Relaxed structures: Fe

In pure Fe, one Fe atom in 32 was replaced by Li, Mg or Pd. All runs used one cell of 32 atoms, in which the atoms and the lattice relaxed.

Fe (Im-3m), spin-polarized, relaxed in r2SCAN:
{"group": "Im-3m", "cell": {"a": 2.867}, "sites": [["Fe", "2a", 0, 0, 0]]}

Fe (Im-3m), spin-polarized, relaxed in r2SCAN+rVV10:
{"group": "Im-3m", "cell": {"a": 2.856}, "sites": [["Fe", "2a", 0, 0, 0]]}

Li substituting for Fe in Fe (Im-3m), 1 in 32, spin-polarized, relaxed in r2SCAN:
{"group": "Fm-3m", "cell": {"a": 11.467}, "sites": [["Fe", "4b", 0, 0, 0.5], ["Fe", "8c", 0.25, 0.25, 0.25], ["Fe", "24d", 0, 0.25, 0.25], ["Fe", "24e", 0, 0, 0.2521], ["Fe", "32f", 0.1243, 0.1243, 0.1243], ["Fe", "32f", 0.1254, 0.1254, 0.3746], ["Li", "4a", 0, 0, 0]]}

Li substituting for Fe in Fe (Im-3m), 1 in 32, spin-polarized, relaxed in PBEsol:
{"group": "Fm-3m", "cell": {"a": 11.134}, "sites": [["Fe", "4b", 0, 0, 0.5], ["Fe", "8c", 0.25, 0.25, 0.25], ["Fe", "24d", 0, 0.25, 0.25], ["Fe", "24e", 0, 0, 0.2483], ["Fe", "32f", 0.1248, 0.1248, 0.3752], ["Fe", "32f", 0.1257, 0.1257, 0.1257], ["Li", "4a", 0, 0, 0]]}

Li substituting for Fe in Fe (Im-3m), 1 in 32, spin-polarized, relaxed in r2SCAN+rVV10:
{"group": "Fm-3m", "cell": {"a": 11.424}, "sites": [["Fe", "4b", 0, 0, 0.5], ["Fe", "8c", 0.25, 0.25, 0.25], ["Fe", "24d", 0, 0.25, 0.25], ["Fe", "24e", 0, 0, 0.2521], ["Fe", "32f", 0.1242, 0.1242, 0.1242], ["Fe", "32f", 0.1254, 0.1254, 0.3746], ["Li", "4a", 0, 0, 0]]}

Mg substituting for Fe in Fe (Im-3m), 1 in 32, spin-polarized, relaxed in r2SCAN:
{"group": "Fm-3m", "cell": {"a": 11.512}, "sites": [["Fe", "4b", 0, 0, 0.5], ["Fe", "8c", 0.25, 0.25, 0.25], ["Fe", "24d", 0, 0.25, 0.25], ["Fe", "24e", 0, 0, 0.2506], ["Fe", "32f", 0.1247, 0.1247, 0.3753], ["Fe", "32f", 0.1279, 0.1279, 0.1279], ["Mg", "4a", 0, 0, 0]]}

Mg substituting for Fe in Fe (Im-3m), 1 in 32, spin-polarized, relaxed in PBEsol:
{"group": "Fm-3m", "cell": {"a": 11.189}, "sites": [["Fe", "4b", 0, 0, 0.5], ["Fe", "8c", 0.25, 0.25, 0.25], ["Fe", "24d", 0, 0.25, 0.25], ["Fe", "24e", 0, 0, 0.2488], ["Fe", "32f", 0.1245, 0.1245, 0.3755], ["Fe", "32f", 0.1286, 0.1286, 0.1286], ["Mg", "4a", 0, 0, 0]]}

Mg substituting for Fe in Fe (Im-3m), 1 in 32, spin-polarized, relaxed in r2SCAN+rVV10:
{"group": "Fm-3m", "cell": {"a": 11.472}, "sites": [["Fe", "4b", 0, 0, 0.5], ["Fe", "8c", 0.25, 0.25, 0.25], ["Fe", "24d", 0, 0.25, 0.25], ["Fe", "24e", 0, 0, 0.2506], ["Fe", "32f", 0.1247, 0.1247, 0.3753], ["Fe", "32f", 0.1278, 0.1278, 0.1278], ["Mg", "4a", 0, 0, 0]]}

Pd substituting for Fe in Fe (Im-3m), 1 in 32, spin-polarized, relaxed in r2SCAN:
{"group": "Fm-3m", "cell": {"a": 11.508}, "sites": [["Fe", "4b", 0, 0, 0.5], ["Fe", "8c", 0.25, 0.25, 0.25], ["Fe", "24d", 0, 0.25, 0.25], ["Fe", "24e", 0, 0, 0.2522], ["Fe", "32f", 0.1248, 0.1248, 0.3752], ["Fe", "32f", 0.1276, 0.1276, 0.1276], ["Pd", "4a", 0, 0, 0]]}

Pd substituting for Fe in Fe (Im-3m), 1 in 32, spin-polarized, relaxed in PBEsol:
{"group": "Fm-3m", "cell": {"a": 11.22}, "sites": [["Fe", "4b", 0, 0, 0.5], ["Fe", "8c", 0.25, 0.25, 0.25], ["Fe", "24d", 0, 0.25, 0.25], ["Fe", "24e", 0, 0, 0.2503], ["Fe", "32f", 0.1248, 0.1248, 0.3752], ["Fe", "32f", 0.1283, 0.1283, 0.1283], ["Pd", "4a", 0, 0, 0]]}

Pd substituting for Fe in Fe (Im-3m), 1 in 32, spin-polarized, relaxed in r2SCAN+rVV10:
{"group": "Fm-3m", "cell": {"a": 11.467}, "sites": [["Fe", "4b", 0, 0, 0.5], ["Fe", "8c", 0.25, 0.25, 0.25], ["Fe", "24d", 0, 0.25, 0.25], ["Fe", "24e", 0, 0, 0.252], ["Fe", "32f", 0.1248, 0.1248, 0.3752], ["Fe", "32f", 0.1276, 0.1276, 0.1276], ["Pd", "4a", 0, 0, 0]]}
